Relaxed structures: NaAgCdPbO4

In NaAgCdPbO4, every Pb atom was replaced by Si, Ge or Sn. Each began in the structure of NaAgCdPbO4, and the atoms and the lattice relaxed within its symmetry.

NaAgCdPbO4 (I-4), relaxed in PBEsol (our DFT code):
{"group": "I-4", "cell": {"a": 4.963, "c": 10.801}, "sites": [["Ag", "2c", 0, 0.5, 0.25], ["Cd", "2b", 0, 0, 0.5], ["Na", "2d", 0, 0.5, 0.75], ["O", "8g", 0.2407, 0.7566, 0.1137], ["Pb", "2a", 0, 0, 0]]}

NaAgCdPbO4 (I-4), relaxed in optB86b-vdW (VASP):
{"group": "I-4", "cell": {"a": 5.003, "c": 10.913}, "sites": [["Ag", "2c", 0, 0.5, 0.25], ["Cd", "2b", 0, 0, 0.5], ["Na", "2d", 0, 0.5, 0.75], ["O", "8g", 0.2425, 0.2437, 0.8846], ["Pb", "2a", 0, 0, 0]]}

NaAgCdPbO4 (I-4), relaxed in vdW-DF3-opt1 (Quantum ESPRESSO):
{"group": "I-4", "cell": {"a": 4.964, "c": 10.815}, "sites": [["Ag", "2c", 0, 0.5, 0.25], ["Cd", "2b", 0, 0, 0.5], ["Na", "2d", 0, 0.5, 0.75], ["O", "8g", 0.241, 0.2422, 0.8856], ["Pb", "2a", 0, 0, 0]]}

NaAgCdSiO4 (I-4), relaxed in PBEsol (our DFT code):
{"group": "I-4", "cell": {"a": 4.653, "c": 10.123}, "sites": [["Ag", "2c", 0, 0.5, 0.25], ["Cd", "2b", 0, 0, 0.5], ["Na", "2d", 0, 0.5, 0.75], ["O", "8g", 0.1973, 0.207, 0.9036], ["Si", "2a", 0, 0, 0]]}

NaAgCdSiO4 (I-4), relaxed in HSE06 (our DFT code):
{"group": "I-4", "cell": {"a": 4.672, "c": 10.191}, "sites": [["Ag", "2c", 0, 0.5, 0.25], ["Cd", "2b", 0, 0, 0.5], ["Na", "2d", 0, 0.5, 0.75], ["O", "8g", 0.1943, 0.2074, 0.9053], ["Si", "2a", 0, 0, 0]]}

NaAgCdGeO4 (I-4), relaxed in PBEsol (our DFT code):
{"group": "I-4", "cell": {"a": 4.739, "c": 10.37}, "sites": [["Ag", "2c", 0, 0.5, 0.25], ["Cd", "2b", 0, 0, 0.5], ["Ge", "2a", 0, 0, 0], ["Na", "2d", 0, 0.5, 0.75], ["O", "8g", 0.2091, 0.2176, 0.8986]]}

NaAgCdGeO4 (I-4), relaxed in HSE06 (our DFT code):
{"group": "I-4", "cell": {"a": 4.764, "c": 10.419}, "sites": [["Ag", "2c", 0, 0.5, 0.25], ["Cd", "2b", 0, 0, 0.5], ["Ge", "2a", 0, 0, 0], ["Na", "2d", 0, 0.5, 0.75], ["O", "8g", 0.2054, 0.2182, 0.9006]]}

NaAgCdSnO4 (I-4), relaxed in PBEsol (our DFT code):
{"group": "I-4", "cell": {"a": 4.898, "c": 10.62}, "sites": [["Ag", "2c", 0, 0.5, 0.25], ["Cd", "2b", 0, 0, 0.5], ["Na", "2d", 0, 0.5, 0.75], ["O", "8g", 0.2279, 0.2348, 0.8914], ["Sn", "2a", 0, 0, 0]]}

NaAgCdSnO4 (I-4), relaxed in optB86b-vdW (VASP):
{"group": "I-4", "cell": {"a": 4.935, "c": 10.687}, "sites": [["Ag", "2c", 0, 0.5, 0.25], ["Cd", "2b", 0, 0, 0.5], ["Na", "2d", 0, 0.5, 0.75], ["O", "8g", 0.2247, 0.2365, 0.8908], ["Sn", "2a", 0, 0, 0]]}

NaAgCdSnO4 (I-4), relaxed in vdW-DF3-opt1 (Quantum ESPRESSO):
{"group": "I-4", "cell": {"a": 4.904, "c": 10.624}, "sites": [["Ag", "2c", 0, 0.5, 0.25], ["Cd", "2b", 0, 0, 0.5], ["Na", "2d", 0, 0.5, 0.75], ["O", "8g", 0.226, 0.2362, 0.8907], ["Sn", "2a", 0, 0, 0]]}

NaAgCdSnO4 (I-4), relaxed in HSE06 (our DFT code):
{"group": "I-4", "cell": {"a": 4.934, "c": 10.647}, "sites": [["Ag", "2c", 0, 0.5, 0.25], ["Cd", "2b", 0, 0, 0.5], ["Na", "2d", 0, 0.5, 0.75], ["O", "8g", 0.2232, 0.2358, 0.8941], ["Sn", "2a", 0, 0, 0]]}

NaAgCdGeO4 (I-4), held on the lattice of NaAgCdPbO4, relaxed in r2SCAN (our DFT code):
{"group": "I-4", "cell": {"a": 4.995, "c": 10.762}, "sites": [["Ag", "2c", 0, 0.5, 0.25], ["Cd", "2b", 0, 0, 0.5], ["Ge", "2a", 0, 0, 0], ["Na", "2d", 0, 0.5, 0.75], ["O", "8g", 0.2082, 0.21, 0.9051]]}

NaAgCdGeO4 (I-4), held on the lattice of NaAgCdPbO4, relaxed in PBEsol (our DFT code):
{"group": "I-4", "cell": {"a": 4.963, "c": 10.801}, "sites": [["Ag", "2c", 0, 0.5, 0.25], ["Cd", "2b", 0, 0, 0.5], ["Ge", "2a", 0, 0, 0], ["Na", "2d", 0, 0.5, 0.75], ["O", "8g", 0.2086, 0.7871, 0.096]]}

NaAgCdGeO4 (I-4), held on the lattice of NaAgCdPbO4, relaxed in HSE06 (our DFT code):
{"group": "I-4", "cell": {"a": 5.013, "c": 10.763}, "sites": [["Ag", "2c", 0, 0.5, 0.25], ["Cd", "2b", 0, 0, 0.5], ["Ge", "2a", 0, 0, 0], ["Na", "2d", 0, 0.5, 0.75], ["O", "8g", 0.2077, 0.2101, 0.906]]}
